Relaxed structures from a DFT study of interstitial Pt in GeSi (F-43m)

They can include metastable forms and reference structures, such as a clean host or a free molecule. Learned potentials proposed many of the starting structures, and made any amorphous part.

A periodic cell (Ge27PtSi27, charge +2), relaxed in DD-RSH-CAM:
55
Lattice="-8.3202 0 8.3202 0 8.3202 8.3202 -8.3202 8.3202 0" pbc="T T T"
Ge -2.759 2.778 0.038
Ge -5.539 5.551 0.044
Ge -2.757 0.034 2.784
Ge -5.53 2.781 2.793
Ge -0.025 2.783 2.793
Ge -8.278 5.549 2.785
Ge -2.764 5.558 2.797
Ge -5.536 8.298 2.784
Si -4.151 4.175 4.171
Si -6.916 6.924 4.176
Si -9.717 9.726 4.177
Ge -8.353 8.289 5.519
Ge -5.538 0.036 5.566
Ge -8.283 2.778 5.567
Ge -2.763 2.803 5.558
Ge -5.525 5.557 5.559
Ge -5.63 11.136 5.75
Si -6.911 4.171 6.935
Si -9.731 6.899 6.907
Si -4.157 6.962 6.928
Si -12.464 9.726 6.925
Si -9.692 12.487 6.95
Si -6.981 9.602 6.96
Ge -5.526 2.783 8.298
Ge -8.344 5.522 8.298
Ge -2.716 5.669 8.327
Ge -11.122 8.287 8.286
Ge -5.527 8.317 8.348
Ge -8.314 11.103 8.325
Ge -16.594 8.372 8.373
Si -9.675 9.599 9.65
Si -12.366 12.442 9.595
Si -9.709 4.172 9.729
Si -12.467 6.924 9.725
Si -6.978 6.922 9.661
Si -4.159 9.716 9.726
Si -6.92 12.466 9.723
Si -15.202 9.754 9.759
Si -9.65 15.296 9.761
Ge -10.888 11.114 11.03
Ge -5.551 5.73 11.112
Ge -8.296 8.318 11.115
Pt -13.223 11.758 11.739
Si -9.719 6.968 12.484
Si -12.459 9.638 12.477
Si -6.917 9.717 12.484
Si -9.639 12.495 12.505
Si -12.447 15.308 12.518
Si -15.373 12.458 12.587
Ge -11.117 13.829 13.846
Ge -8.326 5.678 13.934
Ge -11.053 8.377 13.919
Si -9.664 9.741 15.3
Si -12.461 12.496 15.322
Si -15.203 15.3 15.314

A periodic cell (Ge27PtSi27, charge +1, net moment 1 μB), relaxed in DD-RSH-CAM:
55
Lattice="-8.3202 0 8.3202 0 8.3202 8.3202 -8.3202 8.3202 0" pbc="T T T"
Ge -5.511 5.52 0.021
Ge -2.685 0.007 2.687
Ge -5.522 2.758 2.762
Ge -8.294 5.526 2.774
Ge -5.534 8.286 2.769
Si -4.145 4.149 4.146
Si -6.921 6.915 4.163
Si -9.685 9.694 4.15
Ge -5.51 0.012 5.512
Ge -5.534 5.524 5.537
Ge -0.019 5.523 5.516
Ge -8.309 8.31 5.538
Ge -2.767 8.288 5.539
Ge -11.079 11.08 5.525
Ge -10.927 5.589 5.554
Ge -5.57 10.925 5.575
Si -6.922 4.15 6.922
Si -4.162 6.916 6.923
Si -12.47 9.706 6.911
Si -9.713 12.471 6.915
Si -9.685 6.981 6.995
Si -6.994 9.68 6.997
Ge -11.014 2.71 8.315
Ge -8.306 5.535 8.308
Ge -2.773 5.528 8.298
Ge -11.108 8.347 8.342
Ge -5.537 8.309 8.312
Ge -13.86 11.069 8.292
Ge -8.342 11.12 8.344
Si -9.691 4.149 9.693
Si -12.464 6.92 9.71
Si -6.993 6.983 9.684
Si -15.222 9.649 9.665
Si -9.731 9.737 9.732
Si -4.147 9.693 9.688
Si -12.483 12.455 9.666
Si -6.911 12.468 9.714
Si -9.659 15.201 9.662
Ge -5.552 5.592 10.929
Ge -8.306 2.714 11.014
Ge -11.078 5.526 11.082
Ge -8.342 8.345 11.108
Ge -11.123 11.115 11.123
Si -12.416 15.342 12.42
Si -9.709 6.921 12.468
Si -12.474 9.655 12.476
Si -6.91 9.705 12.47
Si -15.337 12.404 12.459
Si -9.664 12.454 12.483
Pt -13.282 13.291 13.289
Ge -8.291 11.068 13.861
Si -9.663 9.651 15.226
Si -15.19 15.189 15.196
Si -12.45 12.402 15.339
Ge -16.583 16.575 16.585

A periodic cell (Ge27PtSi27), relaxed in DD-RSH-CAM:
55
Lattice="-8.3202 0 8.3202 0 8.3202 8.3202 -8.3202 8.3202 0" pbc="T T T"
Ge -2.698 2.683 0.018
Ge -5.493 5.502 0.017
Ge -8.321 11.008 2.709
Ge -8.288 5.523 2.767
Ge -5.529 8.291 2.77
Si -4.145 4.15 4.145
Si -9.695 9.681 4.144
Si -6.922 6.927 4.162
Ge -5.505 0.006 5.501
Ge -5.534 5.527 5.536
Ge -0.013 5.51 5.499
Ge -8.306 8.315 5.548
Ge -2.766 8.293 5.533
Ge -11.08 11.071 5.524
Ge -10.938 5.541 5.604
Ge -5.56 10.953 5.582
Si -6.928 4.161 6.925
Si -4.162 6.93 6.923
Si -12.474 9.709 6.913
Si -9.707 12.475 6.906
Si -9.683 6.988 6.976
Si -6.977 9.704 6.977
Ge -8.317 5.541 8.311
Ge -2.768 5.528 8.291
Ge -11.102 8.341 8.338
Ge -5.547 8.318 8.309
Ge -13.857 11.077 8.297
Ge -8.342 11.113 8.341
Si -9.683 4.139 9.694
Si -12.463 6.923 9.71
Si -6.982 6.988 9.674
Si -15.223 9.656 9.662
Si -4.138 9.674 9.703
Si -9.74 9.75 9.735
Si -12.483 12.481 9.667
Si -6.904 12.469 9.708
Si -9.653 15.209 9.656
Ge -5.599 5.557 10.941
Ge -11.023 16.607 11.032
Ge -11.073 5.52 11.078
Ge -8.342 8.342 11.096
Ge -11.13 11.127 11.127
Ge -5.522 11.066 11.083
Si -15.332 12.435 12.392
Si -12.433 15.315 12.413
Si -9.706 6.927 12.465
Si -12.481 9.675 12.484
Si -6.918 9.707 12.472
Si -9.665 12.475 12.481
Pt -13.33 13.316 13.351
Ge -8.298 11.073 13.858
Si -9.658 9.654 15.231
Si -15.176 15.18 15.184
Si -12.384 12.419 15.345
Ge -16.57 16.563 16.578

A periodic cell (Ge27PtSi27, charge -1, net moment 1 μB), relaxed in DD-RSH-CAM:
55
Lattice="-8.3202 0 8.3202 0 8.3202 8.3202 -8.3202 8.3202 0" pbc="T T T"
Ge -5.502 5.486 0.047
Ge -8.315 11.012 2.703
Si -4.147 4.145 4.148
Si -9.689 9.686 4.136
Si -6.922 6.927 4.157
Ge -5.493 0.004 5.493
Ge -5.535 5.525 5.538
Ge -0.039 5.486 5.505
Ge -8.307 8.312 5.546
Ge -11.077 11.062 5.524
Ge -10.976 5.545 5.57
Ge -5.554 10.988 5.566
Si -6.926 4.153 6.928
Si -4.155 6.927 6.925
Si -12.476 9.708 6.914
Si -9.724 12.47 6.921
Si -9.685 6.967 6.956
Si -6.956 9.702 6.957
Ge -8.313 5.545 8.314
Ge -11.099 8.326 8.328
Ge -5.545 8.312 8.309
Ge -2.699 11.015 8.317
Ge -13.855 11.07 8.307
Ge -8.334 11.101 8.335
Ge -11.087 13.847 8.31
Si -9.642 15.236 9.645
Si -9.684 4.145 9.689
Si -12.47 6.926 9.714
Si -6.954 6.967 9.687
Si -15.235 9.647 9.65
Si -9.724 9.73 9.727
Si -4.136 9.687 9.689
Si -12.48 12.477 9.68
Si -6.92 12.469 9.725
Ge -5.571 5.542 10.976
Ge -11.006 16.623 11.006
Ge -11.073 5.522 11.078
Ge -13.85 8.302 11.09
Ge -8.326 8.325 11.101
Ge -11.113 11.109 11.117
Ge -5.522 11.06 11.079
Ge -8.307 13.846 11.091
Si -15.328 12.427 12.413
Si -12.411 15.332 12.405
Si -9.709 6.926 12.473
Si -12.483 9.684 12.489
Si -6.913 9.708 12.476
Si -9.676 12.478 12.482
Pt -13.463 13.484 13.466
Ge -11.083 8.301 13.854
Ge -8.304 11.07 13.856
Si -15.127 15.126 15.131
Si -9.646 9.648 15.239
Si -12.412 12.428 15.334
Ge -16.545 16.528 16.548

A periodic cell (Ge27PtSi27, charge +4), relaxed in DD-RSH-CAM:
55
Lattice="-8.3202 0 8.3202 0 8.3202 8.3202 -8.3202 8.3202 0" pbc="T T T"
Ge -2.771 2.772 0.036
Ge -2.781 0.041 2.764
Ge -5.554 2.802 2.779
Ge -0.037 2.773 2.756
Ge -2.79 5.551 2.767
Si -4.164 4.165 4.15
Si -6.917 6.933 4.154
Si -9.72 9.713 4.156
Ge -5.577 0.05 5.546
Ge -2.784 2.789 5.523
Ge -5.546 5.552 5.528
Ge -0.045 5.564 5.54
Ge -8.325 8.33 5.506
Ge -5.743 11.108 5.536
Ge -8.277 2.774 5.617
Ge -11.138 5.752 5.573
Ge -2.768 8.274 5.598
Si -6.912 4.189 6.938
Si -4.195 6.913 6.939
Si -12.476 9.721 6.903
Si -9.729 12.472 6.909
Si -9.62 6.946 6.996
Si -6.951 9.624 7.002
Ge -5.566 2.765 8.28
Ge -2.777 5.56 8.279
Ge -11.126 8.338 8.291
Ge -8.323 11.126 8.289
Ge -8.293 5.535 8.367
Ge -5.526 8.303 8.365
Si -12.579 12.558 9.606
Si -9.719 4.166 9.711
Si -12.456 6.91 9.672
Si -6.942 6.945 9.745
Si -9.649 9.65 9.68
Si -15.289 9.731 9.67
Si -4.177 9.724 9.72
Si -6.924 12.456 9.683
Si -9.761 15.278 9.672
Ge -11.09 11.182 10.785
Ge -13.896 8.336 10.992
Ge -8.338 13.92 11.004
Ge -13.879 13.878 11.124
Ge -8.324 8.327 11.152
Si -15.339 12.511 12.436
Si -12.525 15.327 12.443
Si -9.743 6.924 12.473
Si -6.938 9.741 12.473
Si -12.59 9.544 12.616
Si -9.547 12.567 12.6
Pt -11.71 11.72 13.049
Si -15.288 15.272 15.204
Si -9.732 9.715 15.251
Si -12.477 12.445 15.308
Ge -8.342 8.331 16.627
Ge -13.923 13.918 16.605

A periodic cell (Ge27PtSi27, charge -2), relaxed in DD-RSH-CAM:
55
Lattice="-8.3202 0 8.3202 0 8.3202 8.3202 -8.3202 8.3202 0" pbc="T T T"
Ge -5.524 5.489 0.088
Ge -11.015 8.32 2.699
Ge -8.31 11.03 2.719
Ge -2.767 5.536 2.772
Si -9.696 9.705 4.145
Si -4.163 4.153 4.163
Si -6.932 6.942 4.163
Ge -5.503 0.038 5.508
Ge -0.076 5.487 5.527
Ge -11.084 11.076 5.541
Ge -5.551 5.537 5.552
Ge -10.996 5.558 5.573
Ge -8.319 8.323 5.556
Ge -5.569 11.001 5.579
Si -6.939 4.159 6.941
Si -4.164 6.941 6.936
Si -12.494 9.738 6.93
Si -9.756 12.492 6.948
Si -9.698 6.975 6.96
Si -6.963 9.709 6.965
Ge -8.328 5.557 8.33
Ge -11.117 8.336 8.336
Ge -5.555 8.323 8.323
Ge -13.874 11.083 8.335
Ge -8.344 11.119 8.345
Ge -11.102 13.871 8.343
Si -15.267 9.646 9.649
Si -9.699 4.157 9.705
Si -12.491 6.94 9.733
Si -6.96 6.975 9.701
Si -9.731 9.739 9.734
Si -4.145 9.705 9.697
Si -12.493 12.493 9.699
Si -9.65 15.284 9.654
Si -6.946 12.49 9.758
Ge -5.574 5.556 10.999
Ge -13.865 8.326 11.097
Ge -8.334 8.334 11.121
Ge -11.123 11.112 11.128
Ge -5.537 11.071 11.086
Ge -8.34 13.869 11.106
Si -15.336 12.452 12.443
Si -12.433 15.348 12.424
Si -9.727 6.94 12.495
Si -12.503 9.696 12.509
Si -6.926 9.734 12.495
Si -9.694 12.493 12.495
Pt -13.511 13.545 13.516
Ge -11.091 8.323 13.87
Ge -8.331 11.08 13.874
Si -15.063 15.061 15.069
Si -9.645 9.646 15.271
Si -12.441 12.452 15.345
Ge -16.522 16.491 16.527
Ge -11.034 11.034 16.631

A periodic cell (Ge27PtSi27, charge +3, net moment 1 μB), relaxed in DD-RSH-CAM:
55
Lattice="-8.3202 0 8.3202 0 8.3202 8.3202 -8.3202 8.3202 0" pbc="T T T"
Ge -2.773 2.775 0.031
Ge -8.322 5.642 2.682
Ge -2.781 0.039 2.759
Ge -5.553 2.801 2.771
Ge -0.04 2.775 2.759
Ge -2.795 5.552 2.767
Si -4.168 4.17 4.153
Si -6.928 6.946 4.158
Si -9.724 9.716 4.16
Ge -5.565 0.04 5.544
Ge -2.791 2.782 5.53
Ge -5.555 5.553 5.526
Ge -0.045 5.555 5.543
Ge -11.09 5.741 5.534
Ge -8.339 8.323 5.519
Ge -8.287 2.778 5.566
Ge -2.772 8.284 5.569
Ge -5.763 11.11 5.579
Si -6.926 4.18 6.925
Si -4.183 6.916 6.925
Si -12.482 9.72 6.916
Si -9.725 12.465 6.916
Si -9.647 6.936 7.001
Si -6.958 9.604 7.007
Ge -5.564 2.776 8.286
Ge -13.923 5.632 8.296
Ge -2.78 5.553 8.278
Ge -11.122 8.333 8.303
Ge -8.328 11.112 8.309
Ge -8.292 5.529 8.358
Ge -5.514 8.29 8.364
Si -12.53 12.522 9.63
Si -9.722 4.172 9.711
Si -12.473 6.937 9.698
Si -6.921 6.92 9.743
Si -9.652 9.624 9.695
Si -15.298 9.742 9.664
Si -4.175 9.729 9.717
Si -6.934 12.471 9.687
Si -9.763 15.292 9.655
Ge -11.028 11.177 10.858
Ge -13.913 8.36 11.019
Ge -8.299 8.304 11.143
Ge -13.854 13.85 11.124
Si -15.332 12.505 12.445
Si -12.516 15.32 12.444
Si -9.732 6.921 12.469
Si -12.542 9.583 12.549
Si -6.926 9.734 12.47
Si -9.581 12.511 12.483
Pt -11.772 11.741 13.136
Si -9.743 9.737 15.223
Si -15.298 15.286 15.201
Si -12.514 12.455 15.341
Ge -8.354 8.351 16.605
